Relaxed structures: Pd2P

Films of Pd2P with (111) faces were cut to different thicknesses. Each has the bulk's composition, and bare surfaces. The in-plane lattice was held at the bulk's, and all atoms relaxed.

Pd2P (Fm-3m), relaxed in r2SCAN+D3(BJ)-ATM:
{"group": "Fm-3m", "cell": {"a": 5.67}, "sites": [["P", "4a", 0, 0, 0], ["Pd", "8c", 0.25, 0.25, 0.25]]}

The (111) surface of Pd2P (Fm-3m), 9.8 Å film, relaxed in r2SCAN:
9
Lattice="4.0229 0 0 -2.0114 3.4839 0 0 0 21.1518" pbc="T T F"
Pd 0 0 6.7
P 0 2.323 7.288
Pd 2.011 1.161 8.087
Pd 0 2.323 9.691
P 2.011 1.161 10.576
Pd 0 0 11.461
Pd 2.011 1.161 13.065
P 0 0 13.864
Pd 0 2.323 14.452

The (111) surface of Pd2P (Fm-3m), 9.8 Å film, relaxed in PBEsol:
9
Lattice="3.9925 0 0 -1.9962 3.4576 0 0 0 21.1518" pbc="T T F"
Pd 0 0 6.732
P 0 2.305 7.307
Pd 1.996 1.153 8.115
Pd 0 2.305 9.704
P 1.996 1.153 10.576
Pd 0 0 11.448
Pd 1.996 1.153 13.037
P 0 0 13.845
Pd 0 2.305 14.42

The (111) surface of Pd2P (Fm-3m), 9.8 Å film, relaxed in r2SCAN+D3(BJ)-ATM:
9
Lattice="4.0096 0 0 -2.0048 3.4724 0 0 0 21.1518" pbc="T T F"
Pd 0 0 6.703
P 0 2.315 7.295
Pd 2.005 1.157 8.098
Pd 0 2.315 9.699
P 2.005 1.157 10.576
Pd 0 0 11.453
Pd 2.005 1.157 13.054
P 0 0 13.857
Pd 0 2.315 14.449

The (111) surface of Pd2P (Fm-3m), 13.0 Å film, relaxed in r2SCAN:
12
Lattice="4.0229 0 0 -2.0114 3.4839 0 0 0 24.4125" pbc="T T F"
Pd 0 0 6.72
P 0 2.323 7.306
Pd 2.011 1.161 8.111
Pd 0 2.323 9.726
P 2.011 1.161 10.563
Pd 0 0 11.387
Pd 2.011 1.161 13.025
P 0 0 13.85
Pd 0 2.323 14.687
Pd 0 0 16.302
P 0 2.323 17.107
Pd 2.011 1.161 17.692

The (111) surface of Pd2P (Fm-3m), 13.0 Å film, relaxed in PBEsol:
12
Lattice="3.9925 0 0 -1.9962 3.4576 0 0 0 24.4125" pbc="T T F"
Pd 0 0 6.756
P 0 2.305 7.323
Pd 1.996 1.153 8.139
Pd 0 2.305 9.734
P 1.996 1.153 10.58
Pd 0 0 11.388
Pd 1.996 1.153 13.025
P 0 0 13.832
Pd 0 2.305 14.678
Pd 0 0 16.273
P 0 2.305 17.09
Pd 1.996 1.153 17.657

The (111) surface of Pd2P (Fm-3m), 13.0 Å film, relaxed in r2SCAN+D3(BJ)-ATM:
12
Lattice="4.0096 0 0 -2.0048 3.4724 0 0 0 24.4125" pbc="T T F"
Pd 0 0 6.725
P 0 2.315 7.316
Pd 2.005 1.157 8.124
Pd 0 2.315 9.735
P 2.005 1.157 10.567
Pd 0 0 11.389
Pd 2.005 1.157 13.023
P 0 0 13.845
Pd 0 2.315 14.678
Pd 0 0 16.289
P 0 2.315 17.097
Pd 2.005 1.157 17.687

The (111) surface of Pd2P (Fm-3m), 16.3 Å film, relaxed in r2SCAN:
15
Lattice="4.0229 0 0 -2.0114 3.4839 0 0 0 27.6733" pbc="T T F"
Pd 0 0 6.671
P 0 2.323 7.268
Pd 2.011 1.161 8.067
Pd 0 2.323 9.684
P 2.011 1.161 10.542
Pd 0 0 11.397
Pd 2.011 1.161 13.038
P 0 0 13.837
Pd 0 2.323 14.635
Pd 0 0 16.276
P 0 2.323 17.132
Pd 2.011 1.161 17.99
Pd 0 2.323 19.607
P 2.011 1.161 20.405
Pd 0 0 21.002

The (111) surface of Pd2P (Fm-3m), 16.3 Å film, relaxed in PBEsol:
15
Lattice="3.9925 0 0 -1.9962 3.4576 0 0 0 27.6733" pbc="T T F"
Pd 0 0 6.73
P 0 2.305 7.312
Pd 1.996 1.153 8.119
Pd 0 2.305 9.718
P 1.996 1.153 10.57
Pd 0 0 11.41
Pd 1.996 1.153 13.04
P 0 0 13.837
Pd 0 2.305 14.633
Pd 0 0 16.263
P 0 2.305 17.103
Pd 1.996 1.153 17.955
Pd 0 2.305 19.554
P 1.996 1.153 20.361
Pd 0 0 20.943

The (111) surface of Pd2P (Fm-3m), 16.3 Å film, relaxed in r2SCAN+D3(BJ)-ATM:
15
Lattice="4.0096 0 0 -2.0048 3.4724 0 0 0 27.6733" pbc="T T F"
Pd 0 0 6.687
P 0 2.315 7.287
Pd 2.005 1.157 8.089
Pd 0 2.315 9.7
P 2.005 1.157 10.554
Pd 0 0 11.402
Pd 2.005 1.157 13.039
P 0 0 13.837
Pd 0 2.315 14.634
Pd 0 0 16.271
P 0 2.315 17.119
Pd 2.005 1.157 17.973
Pd 0 2.315 19.584
P 2.005 1.157 20.386
Pd 0 0 20.987

The (111) surface of Pd2P (Fm-3m), 19.6 Å film, relaxed in r2SCAN:
18
Lattice="4.0229 0 0 -2.0114 3.4839 0 0 0 30.934" pbc="T T F"
Pd 0 0 6.679
P 0 2.323 7.261
Pd 2.011 1.161 8.068
Pd 0 2.323 9.672
P 2.011 1.161 10.544
Pd 0 0 11.375
Pd 2.011 1.161 13.024
P 0 0 13.819
Pd 0 2.323 14.646
Pd 0 0 16.288
P 0 2.323 17.115
Pd 2.011 1.161 17.91
Pd 0 2.323 19.559
P 2.011 1.161 20.39
Pd 0 0 21.262
Pd 2.011 1.161 22.866
P 0 0 23.673
Pd 0 2.323 24.255

The (111) surface of Pd2P (Fm-3m), 19.6 Å film, relaxed in PBEsol:
18
Lattice="3.9925 0 0 -1.9962 3.4576 0 0 0 30.934" pbc="T T F"
Pd 0 0 6.74
P 0 2.305 7.306
Pd 1.996 1.153 8.123
Pd 0 2.305 9.71
P 1.996 1.153 10.581
Pd 0 0 11.399
Pd 1.996 1.153 13.04
P 0 0 13.826
Pd 0 2.305 14.655
Pd 0 0 16.279
P 0 2.305 17.108
Pd 1.996 1.153 17.894
Pd 0 2.305 19.535
P 1.996 1.153 20.353
Pd 0 0 21.224
Pd 1.996 1.153 22.811
P 0 0 23.628
Pd 0 2.305 24.194

The (111) surface of Pd2P (Fm-3m), 19.6 Å film, relaxed in r2SCAN+D3(BJ)-ATM:
18
Lattice="4.0096 0 0 -2.0048 3.4724 0 0 0 30.934" pbc="T T F"
Pd 0 0 6.696
P 0 2.315 7.283
Pd 2.005 1.157 8.094
Pd 0 2.315 9.694
P 2.005 1.157 10.559
Pd 0 0 11.386
Pd 2.005 1.157 13.03
P 0 0 13.826
Pd 0 2.315 14.649
Pd 0 0 16.285
P 0 2.315 17.108
Pd 2.005 1.157 17.904
Pd 0 2.315 19.548
P 2.005 1.157 20.375
Pd 0 0 21.24
Pd 2.005 1.157 22.84
P 0 0 23.651
Pd 0 2.315 24.238
